Computed properties of CeCu2P2 (I4/mmm)

This crystal was built from CeNi2P2 (I4/mmm) by replacing Ni by Cu.

How was it computed?
GPAW relaxed the cell in PBEsol, with GPAW's PBE PAW data sets, plane waves to 600 eV, Gaussian smearing of 0.1 eV. A copy was also relaxed with the machine-learned potential PET-OMat-S.

Computing times, on virtual CPUs of a shared Intel Xeon server
Method | k-points | One run
PBEsol (GPAW) | 10×10×10 | 3.1 min on 2 CPUs
PET-OMat-S | n/a | under 1 s on 1 CPU
One run is the wall time to compute the 5-atom cell from scratch, at fixed geometry with those k-points, plus any analysis of its bands, orbitals and charges, which differs between methods.

The formation energy's elemental references include orthorhombic P. The density of states is a broadened average over interpolated bands, and can be 20% or more from the value at the Fermi level itself.

Where are the atoms?
{"space_group": "I4/mmm (No. 139)", "abc_angstrom": [3.769, 3.769, 10.878], "angles": [90, 90, 90], "sites": [["P", "4e", 0, 0, 0.3799], ["Cu", "4d", 0, 0.5, 0.25], ["Ce", "2a", 0, 0, 0]]}

What is known of its stability?
At 0 K, PET-OMat-S finds no imaginary vibration in a supercell of 40 atoms.

What does the calculation predict?
Property | Method and value
Formation energy (eV/atom) | PBEsol gives −0.774, PET-OMat-S gives −0.726
Volume per atom (Å³) | PBEsol gives 15.46, PET-OMat-S gives 16.05
Bulk modulus (GPa) | PET-OMat-S gives 100
Density of states at E_F (states/eV per atom) | PBEsol gives 1.05

It has no band gap in PBEsol, and the states at the Fermi level are mainly Ce f. In VASP, PBEsol gives a density of states at E_F of 0.88 states/eV per atom.